Crystal record: Ag8CuNi (Cmmm)

Ag8CuNi was derived from Ag4Cu (I4/mmm) by replacing 50% of the Cu by Ni in an ordered pattern.

PBEsol: plane-wave DFT (our DFT code), gave the structure
HSE06: hybrid DFT (our DFT code), relaxed for itself
MACE-MPA-0: machine-learned potential, relaxed for itself

Computing times, on virtual CPUs of a shared AMD EPYC server
Method | k-points | One run
PBEsol (our DFT code) | 9×8×8 | 1.7 min on 1 CPU
r2SCAN-L (VASP) | 9×8×8 | not given
r2SCAN (our DFT code) | 9×8×8 | 1.8 min on 1 CPU
HSE06 (our DFT code) | 9×8×8 | 61 s on 16 CPUs
HSE12s (our DFT code) | 9×8×8 | 72 s on 16 CPUs
MACE-MPA-0 | n/a | under 1 s on 1 CPU
One run is the wall time to compute the 10-atom cell from scratch, at fixed geometry with those k-points, plus any analysis of its bands, orbitals and charges, which differs between methods.

The properties listed below are for a state with no moment on Ni. HSE06 tends to make a metal's bands too wide and its moments too large, so a GGA is often nearer to measurement. The density of states is a broadened average over interpolated bands, and can be 20% or more from the value at the Fermi level itself.

The crystal is orthorhombic (Cmmm). Its primitive cell in extended XYZ format, in Å:
10
Lattice="-2.8233 2.8233 0 -2.8309 -2.8309 0 1.4154 1.4154 9.6779" pbc="T T T"
Ni 0 0 0
Cu -2.827 -0.004 0
Ag 0 0 3.805
Ag -2.827 -0.004 3.804
Ag -1.412 1.412 5.874
Ag -1.415 -1.415 5.873
Ag 0 0 7.94
Ag -2.827 -0.004 7.943
Ag -1.412 1.412 1.735
Ag -1.415 -1.415 1.738

Formation energy (eV/atom): PBEsol gives 0.074, HSE06 gives 0.089, MACE-MPA-0 gives 0.082
Volume per atom (Å³): PBEsol gives 15.47, HSE06 gives 16.37, MACE-MPA-0 gives 16.70
Bulk modulus (GPa): PBEsol gives 130, MACE-MPA-0 gives 91
Density of states within 0.4 eV of E_F (states/eV per atom): PBEsol gives 0.37, HSE06 gives 0.25
Shear modulus (GPa): PBEsol gives 40, MACE-MPA-0 gives 29
Debye temperature from elasticity (K): PBEsol gives 263, MACE-MPA-0 gives 226

It has no band gap in PBEsol. It has none in HSE06 or HSE12s either.

At 0 K, PBEsol finds no imaginary vibration at the zone centre. In PBEsol it is unstable against its elements.